Relaxed structures: MnWO4

One point defect at a time was put into MnWO4: O vacancy (next to 1 Mn and 2 W); W vacancy. The perfect cell has 24 atoms. Its lattice was held, and the atoms relaxed.

MnWO4 (P2/c), spin-polarized, relaxed in r2SCAN (VASP):
{"group": "P2/c", "cell": {"a": 4.787, "b": 5.755, "c": 5.004, "beta": 91.09}, "sites": [["Mn", "2f", 0.5, 0.3216, 0.25], ["O", "4g", 0.2129, 0.1048, 0.4397], ["O", "4g", 0.2547, 0.3749, 0.8972], ["W", "2e", 0, 0.1789, 0.75]]}

A neutral O vacancy (next to 1 Mn and 2 W) in MnWO4 (P2/c), 24-atom cell, spin-polarized, relaxed in r2SCAN (VASP):
23
Lattice="-4.6925 0 -5.0026 4.8815 0 -5.0039 4.787 -5.7552 -0.0007" pbc="T T T"
Mn 2.597 -3.909 -8.7
W 0.17 -1.055 -8.742
O 1.385 -2.176 -8.01
O 5.987 -5.199 -7.83
O -0.882 -0.621 -7.221
O 3.675 -3.675 -6.884
Mn 2.558 -1.874 -6.266
W 4.993 -4.749 -6.234
O 1.304 -3.61 -5.496
O 6.094 -3.604 -5.412
O 1.17 -0.618 -5.361
O -3.697 -0.609 -5.329
O 8.63 -5.166 -4.699
O 3.67 -2.207 -4.486
O -1.162 -2.071 -4.528
W 0.067 -0.973 -3.81
Mn 2.431 -3.851 -3.737
O 1.302 -2.101 -3.051
O 5.825 -5.12 -2.821
O -1.014 -0.561 -2.274
O 3.569 -3.604 -1.978
Mn 2.398 -1.831 -1.277
W 4.793 -4.729 -1.245

A neutral O vacancy (next to 1 Mn and 2 W) in MnWO4 (P2/c), 24-atom cell, spin-polarized, relaxed in PBEsol (VASP):
23
Lattice="-4.6364 0 -4.9776 4.8304 0 -4.9856 4.7334 -5.7121 -0.004" pbc="T T T"
Mn 2.574 -3.856 -8.667
W 0.174 -1.037 -8.703
O 1.394 -2.163 -7.959
O 5.944 -5.149 -7.814
O -0.885 -0.624 -7.175
O 3.625 -3.652 -6.869
W 4.945 -4.736 -6.212
Mn 2.537 -1.883 -6.238
O 1.315 -3.585 -5.456
O 6.04 -3.576 -5.384
O 1.182 -0.636 -5.36
O -3.644 -0.616 -5.324
O 8.525 -5.119 -4.66
O 3.624 -2.206 -4.483
O -1.169 -2.058 -4.515
W 0.063 -0.946 -3.796
Mn 2.4 -3.792 -3.715
O 1.313 -2.073 -3.03
O 5.759 -5.059 -2.839
O -1.015 -0.567 -2.245
O 3.505 -3.569 -1.973
Mn 2.374 -1.83 -1.271
W 4.738 -4.704 -1.242

A neutral W vacancy in MnWO4 (P2/c), 24-atom cell, spin-polarized, relaxed in r2SCAN (VASP):
23
Lattice="-4.6925 0 -5.0026 4.8815 0 -5.0039 4.787 -5.7552 -0.0007" pbc="T T T"
Mn 2.75 -3.694 -8.8
W 0.165 -0.927 -8.756
O 1.373 -2.097 -8.064
O 6.001 -4.982 -7.926
O -0.842 -0.576 -7.165
O 3.579 -3.504 -7.143
Mn 2.512 -2.128 -6.254
W 4.997 -5.014 -6.007
O 1.244 -0.64 -5.554
O 6.173 -3.675 -5.402
O 1.444 -3.504 -5.366
O -3.708 -0.576 -5.343
O 3.755 -4.873 -4.743
O -1.387 -2.343 -4.651
O 8.597 -4.982 -4.584
O 3.651 -2.097 -4.445
Mn 2.273 -3.694 -3.709
O 1.529 -2.343 -2.854
O 5.961 -4.873 -2.763
O 3.543 -3.675 -2.104
O -1.102 -0.64 -1.951
W 4.718 -5.014 -1.499
Mn 2.417 -2.185 -1.251

A neutral W vacancy in MnWO4 (P2/c), 24-atom cell, spin-polarized, relaxed in PBEsol (VASP):
23
Lattice="-4.6364 0 -4.9776 4.8304 0 -4.9856 4.7334 -5.7121 -0.004" pbc="T T T"
Mn 2.709 -3.659 -8.752
W 0.17 -0.904 -8.718
O 1.389 -2.089 -8.011
O 5.928 -4.955 -7.902
O 3.563 -3.491 -7.093
O -0.865 -0.607 -7.124
Mn 2.488 -2.082 -6.229
W 4.912 -4.958 -6.01
O 1.234 -0.636 -5.561
O 6.106 -3.634 -5.387
O 1.413 -3.491 -5.365
O -3.626 -0.607 -5.326
O 3.691 -4.823 -4.711
O 8.515 -4.955 -4.564
O -1.358 -2.332 -4.64
O 3.587 -2.089 -4.447
Mn 2.267 -3.659 -3.706
O 5.921 -4.823 -2.77
O 1.504 -2.332 -2.832
O 3.506 -3.634 -2.093
O -1.089 -0.636 -1.911
W 4.7 -4.958 -1.471
Mn 2.391 -2.173 -1.247
